Relaxed structures from a DFT study of Ba on C's site in SiC (F-43m)

They can include metastable forms and reference structures, such as a clean host or a free molecule. Learned potentials proposed many of the starting structures, and made any amorphous part.

A periodic cell (BaC35Si36, charge -1, net moment 1 μB), relaxed in HSE06:
72
Lattice="0 -4.3567 8.7134 8.7134 0 4.3567 -4.3567 8.7134 0" pbc="T T T"
C -1.169 3.342 1.071
Si 2.178 4.318 2.178
Si -2.206 4.373 2.189
Si 0.04 6.465 2.195
Si -0.18 2.4 2.349
Si 2.717 -0.518 2.739
C 1.066 -1.121 3.311
C -1.119 1.103 3.324
C 3.311 1.127 3.307
C 1.1 3.329 3.337
C -1.088 5.407 3.284
C 3.256 5.387 3.258
C 1.074 7.61 3.261
Si 4.35 4.352 4.349
Si 2.178 6.508 4.333
Si 0.001 0.017 4.365
Si 4.413 -0.005 4.397
Si 2.178 2.205 4.36
Si 6.533 2.202 4.356
Si 0.004 4.366 4.403
Si -2.16 6.495 4.398
C 3.28 -1.084 5.432
C 1.1 1.108 5.431
C 3.275 3.278 5.448
C 5.481 1.103 5.469
C -1.091 3.259 5.454
C -3.276 5.421 5.467
C 1.091 5.469 5.461
C 5.42 5.467 5.452
C 3.253 7.611 5.486
Si -0.01 -2.171 6.522
Si 4.398 -2.133 6.535
Si 2.211 0.024 6.514
Si -0.002 2.179 6.527
Si 4.369 2.207 6.535
Si -2.181 4.326 6.516
Si 2.179 4.367 6.529
Si 4.345 6.537 6.542
Si 6.571 0.021 6.555
C 1.044 -1.062 7.585
C 5.504 -1.072 7.624
C -1.085 1.084 7.613
C 3.279 1.133 7.605
C -3.255 3.207 7.583
C 1.087 3.259 7.604
C 5.443 3.276 7.63
C -1.058 5.407 7.584
C 3.268 5.446 7.628
Si 2.684 -1.651 8.189
Si 6.549 -2.167 8.708
Si -0.011 -0.009 8.71
Si 4.381 0.019 8.677
Si -2.179 2.142 8.708
Si 2.175 2.176 8.685
Si 6.517 2.189 8.735
Si 0.026 4.338 8.699
Si 4.347 4.349 8.704
Ba 1.388 -3.614 9.519
C 3.247 3.259 9.743
C 5.433 -3.274 9.778
C 3.297 -1.086 9.83
C 7.626 -1.082 9.801
C 1.114 1.05 9.788
C 5.433 1.096 9.799
C -1.034 3.198 9.796
Si 4.379 -2.178 10.885
Si 6.527 0.006 10.882
Si 4.301 2.148 10.862
Si 2.156 4.317 10.857
C 7.58 -3.221 11.94
C 5.446 -1.084 11.976
Si 3.803 3.84 12.534

A periodic cell (BaC35Si36, charge +4), relaxed in DD-RSH-CAM:
72
Lattice="0 -4.3567 8.7134 8.7134 0 4.3567 -4.3567 8.7134 0" pbc="T T T"
Ba 1.142 1.044 1.129
C -1.118 3.294 1.061
Si -2.252 4.407 2.18
Si 0.055 6.472 2.174
Si -0.469 2.671 2.632
Si 2.695 -0.521 2.698
C 1.069 -1.11 3.294
C -1.099 1.097 3.285
C 3.296 1.103 3.285
C 1.109 3.284 3.28
C -1.092 5.43 3.269
C 3.261 5.423 3.256
C 1.102 7.616 3.266
Si 4.346 4.338 4.346
Si 2.141 6.471 4.342
Si 0.003 0.012 4.383
Si 4.421 0.004 4.412
Si 2.185 2.189 4.375
Si 6.503 2.185 4.354
Si -0.009 4.388 4.419
Si -2.185 6.481 4.42
C 1.074 1.122 5.431
C 3.267 3.268 5.443
C 5.415 5.458 5.429
C 3.27 -1.09 5.459
C 5.462 1.111 5.468
C -1.098 3.273 5.472
C -3.288 5.423 5.463
C 1.105 5.43 5.462
C 3.251 7.616 5.464
Si -0.006 -2.177 6.505
Si 6.528 0.024 6.537
Si 2.179 0.073 6.48
Si 4.352 2.198 6.535
Si -2.198 4.357 6.529
Si 4.35 6.515 6.54
Si 0.065 6.551 6.503
Si -0.009 2.191 6.554
Si 2.195 4.338 6.553
C 1.062 -1.064 7.588
C 5.472 -1.077 7.618
C -1.095 1.091 7.625
C 3.272 1.097 7.618
C -3.273 3.247 7.615
C 1.085 3.267 7.624
C 5.432 3.272 7.628
C -1.08 5.431 7.608
C 3.267 5.447 7.622
Si 2.634 -1.702 8.219
Si 6.553 -2.168 8.7
Si -0.003 0.028 8.705
Si 4.415 0.05 8.69
Si -2.189 2.151 8.715
Si 2.175 2.182 8.694
Si 0.019 4.354 8.703
Si 4.338 4.356 8.707
Si 6.485 2.207 8.77
C 5.435 -3.253 9.769
C 3.291 -1.082 9.795
C 7.625 -1.084 9.798
C 1.108 1.069 9.782
C 5.46 1.076 9.817
C -1.073 3.244 9.784
C 3.259 3.258 9.791
Si 4.334 2.121 10.84
Si 2.123 4.353 10.818
Si 4.387 -2.181 10.881
Si 2.178 0.007 10.871
Si 6.549 -0.015 10.907
C 7.591 -3.247 11.954
C 5.443 -1.093 11.974
Si 3.869 3.902 12.601

A periodic cell (BaC35Si36, charge +3, net moment 1 μB), relaxed in DD-RSH-CAM:
72
Lattice="0 -4.3567 8.7134 8.7134 0 4.3567 -4.3567 8.7134 0" pbc="T T T"
Ba 1.116 1.039 1.128
C -1.124 3.304 1.061
Si -2.249 4.408 2.178
Si 0.054 6.477 2.176
Si 2.695 -0.525 2.699
Si -0.486 2.682 2.65
C 1.063 -1.107 3.301
C -1.105 1.091 3.294
C 3.29 1.104 3.284
C 1.114 3.274 3.274
C -1.096 5.436 3.267
C 3.261 5.408 3.256
C 1.091 7.617 3.264
Si 4.345 4.339 4.344
Si 2.158 6.487 4.337
Si -0.002 0.012 4.384
Si 4.416 -0.002 4.405
Si 2.183 2.188 4.37
Si 6.511 2.187 4.351
Si -0.012 4.383 4.412
Si -2.187 6.488 4.417
C 1.074 1.122 5.432
C 3.267 3.265 5.442
C 5.414 5.464 5.429
C 3.268 -1.091 5.462
C 5.463 1.108 5.465
C -1.096 3.274 5.472
C -3.285 5.422 5.463
C 1.103 5.431 5.452
C 3.243 7.607 5.474
Si -0.008 -2.176 6.508
Si 6.532 0.018 6.537
Si 2.178 0.069 6.482
Si 4.354 2.196 6.534
Si 2.191 4.342 6.546
Si -2.193 4.353 6.531
Si 0.069 6.547 6.5
Si 4.345 6.522 6.54
Si -0.011 2.193 6.553
C 1.065 -1.062 7.589
C 5.471 -1.076 7.62
C -1.092 1.089 7.625
C 3.273 1.097 7.616
C -3.248 3.25 7.614
C 1.086 3.267 7.622
C 5.429 3.272 7.626
C -1.071 5.43 7.604
C 3.265 5.448 7.622
Si 2.638 -1.707 8.217
Si 6.551 -2.17 8.705
Si -0.002 0.026 8.707
Si 4.418 0.053 8.694
Si -2.184 2.158 8.713
Si 2.179 2.184 8.693
Si 0.023 4.354 8.708
Si 4.336 4.354 8.706
Si 6.486 2.207 8.768
C 5.439 -3.259 9.775
C 3.295 -1.082 9.792
C 7.624 -1.083 9.8
C 1.112 1.068 9.784
C 5.454 1.084 9.823
C -1.063 3.239 9.784
C 3.26 3.26 9.776
Si 2.144 4.346 10.839
Si 4.387 -2.185 10.88
Si 2.183 0 10.873
Si 6.545 -0.011 10.905
Si 4.326 2.145 10.861
C 7.596 -3.231 11.955
C 5.442 -1.093 11.975
Si 3.853 3.874 12.573

A periodic cell (BaC35Si36, charge +2, net moment 2 μB), relaxed in DD-RSH-CAM:
72
Lattice="0 -4.3567 8.7134 8.7134 0 4.3567 -4.3567 8.7134 0" pbc="T T T"
Ba 1.131 1.079 1.124
C -1.124 3.303 1.053
Si -2.235 4.395 2.187
Si 0.053 6.476 2.174
Si 2.696 -0.523 2.695
Si -0.502 2.689 2.662
C 1.069 -1.112 3.3
C -1.1 1.077 3.293
C 3.296 1.104 3.286
C 1.116 3.279 3.278
C -1.096 5.449 3.268
C 3.262 5.41 3.256
C 1.09 7.618 3.262
Si 4.346 4.342 4.346
Si 2.157 6.488 4.339
Si 0.003 0.011 4.383
Si 4.416 -0.001 4.404
Si 2.182 2.187 4.37
Si 6.513 2.19 4.352
Si -0.017 4.376 4.402
Si -2.183 6.488 4.417
C 3.27 -1.086 5.443
C 1.082 1.117 5.434
C 3.267 3.269 5.441
C 5.418 5.459 5.436
C 5.465 1.109 5.469
C -1.099 3.269 5.477
C -3.285 5.422 5.467
C 1.096 5.438 5.452
C 3.245 7.607 5.479
Si -0.009 -2.173 6.515
Si 6.537 0.013 6.543
Si 2.189 0.051 6.498
Si -0.009 2.189 6.549
Si 4.35 2.203 6.537
Si -2.19 4.348 6.537
Si 2.185 4.35 6.542
Si 4.349 6.522 6.54
Si 0.05 6.555 6.514
C 1.053 -1.062 7.588
C 5.48 -1.08 7.619
C -1.095 1.09 7.624
C 3.272 1.113 7.615
C -3.254 3.242 7.614
C 1.087 3.266 7.621
C 5.42 3.277 7.628
C -1.071 5.41 7.603
C 3.266 5.448 7.623
Si 2.666 -1.685 8.192
Si 6.549 -2.168 8.702
Si -0.006 0.019 8.701
Si 4.397 0.035 8.685
Si -2.188 2.155 8.715
Si 2.18 2.185 8.692
Si 0.018 4.352 8.703
Si 4.335 4.354 8.707
Si 6.495 2.209 8.757
C 5.436 -3.261 9.774
C 3.291 -1.086 9.808
C 7.624 -1.084 9.8
C 1.112 1.064 9.783
C 5.451 1.084 9.81
C -1.063 3.234 9.782
C 3.258 3.261 9.779
Si 2.143 4.345 10.841
Si 4.383 -2.181 10.88
Si 2.185 -0.009 10.877
Si 6.539 -0.005 10.897
Si 4.33 2.14 10.857
C 7.59 -3.232 11.954
C 5.442 -1.091 11.975
Si 3.855 3.878 12.584

A periodic cell (BaC35Si36, charge +1, net moment 1 μB), relaxed in DD-RSH-CAM:
72
Lattice="0 -4.3567 8.7134 8.7134 0 4.3567 -4.3567 8.7134 0" pbc="T T T"
Ba 1.106 1.078 1.113
C -1.129 3.309 1.056
Si -2.234 4.395 2.188
Si 0.048 6.48 2.177
Si 2.707 -0.527 2.704
Si -0.509 2.687 2.668
C 1.064 -1.106 3.305
C -1.104 1.072 3.299
C 3.291 1.113 3.285
C 1.114 3.273 3.274
C -1.099 5.446 3.268
C 3.26 5.39 3.256
C 1.076 7.616 3.259
Si 4.346 4.342 4.344
Si 2.176 6.506 4.324
Si 0 0.009 4.384
Si 4.406 -0.009 4.394
Si 2.18 2.188 4.366
Si 6.519 2.191 4.35
Si -0.016 4.376 4.398
Si -2.181 6.497 4.412
C 1.083 1.115 5.436
C 3.266 3.268 5.442
C 1.099 5.443 5.443
C 5.418 5.464 5.437
C 3.268 -1.088 5.45
C 5.464 1.105 5.465
C -1.096 3.27 5.473
C -3.283 5.422 5.465
C 3.242 7.603 5.487
Si -0.01 -2.171 6.517
Si 2.191 0.044 6.502
Si 6.538 0.008 6.542
Si -0.01 2.19 6.547
Si 4.351 2.2 6.536
Si -2.186 4.345 6.536
Si 2.183 4.355 6.537
Si 4.345 6.529 6.542
Si 0.052 6.551 6.513
C 1.055 -1.061 7.589
C 5.477 -1.079 7.621
C -1.092 1.088 7.624
C 3.273 1.11 7.613
C -3.231 3.247 7.615
C 1.085 3.266 7.618
C 5.419 3.276 7.626
C -1.066 5.41 7.602
C 3.265 5.451 7.623
Si 2.665 -1.689 8.194
Si 6.546 -2.17 8.708
Si -0.004 0.016 8.704
Si 4.399 0.04 8.693
Si -2.182 2.161 8.712
Si 2.183 2.187 8.687
Si 0.021 4.352 8.709
Si 4.333 4.353 8.704
Si 6.493 2.209 8.757
C 5.442 -3.268 9.784
C 3.296 -1.085 9.808
C 7.622 -1.083 9.802
C 1.114 1.063 9.785
C 5.445 1.095 9.819
C -1.057 3.23 9.781
C 3.256 3.261 9.757
Si 4.385 -2.183 10.88
Si 2.187 -0.015 10.877
Si 6.536 -0.001 10.896
Si 4.31 2.169 10.881
Si 2.169 4.325 10.864
C 7.597 -3.218 11.956
C 5.444 -1.091 11.976
Si 3.841 3.856 12.557

A periodic cell (BaC35Si36), relaxed in DD-RSH-CAM:
72
Lattice="0 -4.3567 8.7134 8.7134 0 4.3567 -4.3567 8.7134 0" pbc="T T T"
C -1.13 3.311 1.045
Ba 1.128 1.118 1.135
Si -2.216 4.38 2.201
Si 0.05 6.475 2.173
Si 2.713 -0.535 2.704
Si -0.524 2.7 2.679
C 1.072 -1.111 3.305
C -1.094 1.063 3.297
C 3.296 1.106 3.285
C 1.119 3.274 3.278
C 3.26 5.395 3.255
C -1.102 5.466 3.269
C 1.076 7.616 3.255
Si 6.521 2.197 4.349
Si 4.347 4.347 4.344
Si 2.171 6.503 4.33
Si 0.007 0.01 4.384
Si 4.412 -0.005 4.393
Si 2.179 2.183 4.367
Si -0.027 4.366 4.388
Si -2.181 6.496 4.417
C 3.271 -1.08 5.424
C 1.094 1.108 5.443
C 3.265 3.273 5.437
C 1.086 5.449 5.446
C 5.421 5.46 5.443
C 5.467 1.109 5.467
C -1.101 3.266 5.483
C -3.284 5.421 5.47
C 3.243 7.601 5.488
Si -0.013 -2.167 6.524
Si 4.384 -2.144 6.533
Si 2.214 0.019 6.526
Si 6.548 0.005 6.546
Si -0.007 2.186 6.544
Si 4.347 2.211 6.538
Si -2.185 4.339 6.545
Si 2.174 4.363 6.53
Si 4.348 6.529 6.541
C 1.041 -1.064 7.592
C 5.495 -1.081 7.616
C -1.096 1.089 7.62
C 3.272 1.134 7.61
C -3.239 3.238 7.613
C 1.085 3.267 7.618
C 5.407 3.283 7.629
C -1.072 5.393 7.608
C 3.265 5.452 7.623
Si 2.685 -1.672 8.177
Si 6.547 -2.167 8.703
Si -0.01 0.01 8.696
Si 4.372 0.014 8.669
Si -2.185 2.157 8.713
Si 2.183 2.189 8.684
Si 6.502 2.216 8.744
Si 0.016 4.35 8.706
Si 4.329 4.353 8.705
C 5.441 -3.269 9.782
C 3.291 -1.092 9.825
C 7.623 -1.084 9.8
C 1.116 1.058 9.783
C 5.439 1.091 9.799
C -1.054 3.222 9.78
C 3.254 3.262 9.762
Si 4.38 -2.181 10.879
Si 2.19 -0.023 10.881
Si 6.529 0.004 10.885
Si 4.317 2.161 10.871
Si 2.169 4.324 10.866
C 7.591 -3.219 11.954
C 5.443 -1.089 11.974
Si 3.844 3.861 12.566

A periodic cell (BaC35Si36, charge -2), relaxed in DD-RSH-CAM:
72
Lattice="0 -4.3567 8.7134 8.7134 0 4.3567 -4.3567 8.7134 0" pbc="T T T"
C -1.172 3.341 1.08
Si 2.166 4.322 2.182
Si -2.209 4.377 2.195
Si 0.015 6.489 2.215
Si -0.16 2.366 2.325
Si 2.697 -0.517 2.733
C 1.04 -1.119 3.315
C -1.128 1.113 3.335
C 3.303 1.135 3.307
C 1.088 3.325 3.336
C -1.085 5.391 3.289
C 3.249 5.39 3.261
C 1.082 7.612 3.272
Si 2.175 6.513 4.337
Si -0.011 0.021 4.369
Si 4.394 -0.012 4.39
Si 2.174 2.205 4.359
Si 6.529 2.201 4.366
Si -0.002 4.364 4.407
Si 4.343 4.357 4.354
Si -2.142 6.52 4.38
C 1.097 1.111 5.434
C 3.283 -1.08 5.452
C 5.473 1.102 5.475
C -1.095 3.261 5.46
C 3.271 3.28 5.451
C -3.272 5.436 5.467
C 1.093 5.464 5.462
C 5.416 5.472 5.456
C 3.243 7.614 5.486
Si -0.009 -2.172 6.528
Si 4.403 -2.13 6.533
Si 2.212 0.033 6.518
Si -0.008 2.178 6.53
Si 4.366 2.209 6.537
Si -2.184 4.34 6.512
Si 2.176 4.368 6.531
Si 4.336 6.545 6.547
Si 6.569 0.029 6.557
C 1.043 -1.055 7.591
C 5.507 -1.072 7.627
C -1.088 1.081 7.618
C 3.274 1.143 7.612
C -3.254 3.2 7.573
C 1.08 3.262 7.605
C 5.438 3.282 7.635
C -1.047 5.424 7.575
C 3.261 5.449 7.632
Si 2.685 -1.64 8.201
Si 6.547 -2.164 8.718
Si -0.011 -0.005 8.72
Si 4.375 0.017 8.678
Si -2.183 2.144 8.707
Si 2.165 2.182 8.693
Si 6.511 2.194 8.744
Si 0.023 4.343 8.701
Si 4.345 4.361 8.711
Ba 1.428 -3.627 9.479
C 3.242 3.264 9.742
C 5.424 -3.27 9.783
C 3.296 -1.073 9.844
C 7.621 -1.081 9.81
C 1.104 1.059 9.798
C 5.427 1.1 9.799
C -1.042 3.202 9.788
Si 4.369 -2.173 10.889
Si 6.521 0.007 10.884
Si 4.296 2.154 10.863
Si 2.15 4.315 10.857
C 7.573 -3.218 11.941
C 5.441 -1.082 11.982
Si 3.805 3.847 12.538

A periodic cell (BaC35Si36, charge -1, net moment 1 μB), relaxed in DD-RSH-CAM:
72
Lattice="0 -4.3567 8.7134 8.7134 0 4.3567 -4.3567 8.7134 0" pbc="T T T"
C -1.169 3.339 1.068
Si 2.18 4.319 2.176
Si -2.206 4.372 2.188
Si 0.041 6.466 2.194
Si -0.186 2.411 2.357
Si 2.719 -0.516 2.74
C 1.067 -1.121 3.311
C -1.116 1.101 3.321
C 3.312 1.129 3.308
C 1.104 3.33 3.337
C -1.087 5.406 3.282
C 3.256 5.389 3.257
C 1.077 7.611 3.261
Si 4.35 4.352 4.349
Si 2.176 6.506 4.335
Si 0.003 0.016 4.366
Si 4.413 -0.006 4.399
Si 2.179 2.205 4.362
Si 6.53 2.201 4.355
Si 0.004 4.365 4.403
Si -2.16 6.494 4.398
C 3.279 -1.085 5.434
C 1.1 1.109 5.431
C 3.276 3.278 5.448
C 5.48 1.102 5.47
C -1.091 3.259 5.454
C -3.276 5.421 5.466
C 1.09 5.468 5.461
C 5.422 5.466 5.452
C 3.253 7.61 5.485
Si -0.011 -2.172 6.521
Si 4.399 -2.135 6.533
Si 2.209 0.026 6.513
Si -0.003 2.181 6.528
Si 4.368 2.206 6.535
Si -2.183 4.326 6.515
Si 2.18 4.366 6.529
Si 4.347 6.536 6.541
Si 6.57 0.02 6.554
C 1.043 -1.062 7.585
C 5.502 -1.073 7.623
C -1.084 1.085 7.614
C 3.278 1.13 7.606
C -3.257 3.206 7.582
C 1.087 3.259 7.604
C 5.444 3.275 7.629
C -1.059 5.407 7.585
C 3.269 5.447 7.628
Si 2.68 -1.655 8.191
Si 6.55 -2.167 8.708
Si -0.01 -0.008 8.709
Si 4.384 0.021 8.679
Si -2.179 2.144 8.709
Si 2.175 2.178 8.685
Si 6.52 2.191 8.734
Si 0.026 4.338 8.7
Si 4.347 4.348 8.703
Ba 1.382 -3.616 9.527
C 3.247 3.26 9.744
C 5.432 -3.272 9.776
C 3.297 -1.085 9.829
C 7.626 -1.082 9.801
C 1.115 1.05 9.788
C 5.437 1.097 9.798
C -1.034 3.198 9.796
Si 4.378 -2.178 10.884
Si 6.529 0.005 10.883
Si 4.304 2.146 10.858
Si 2.153 4.318 10.852
C 7.578 -3.222 11.938
C 5.446 -1.084 11.975
Si 3.803 3.843 12.535
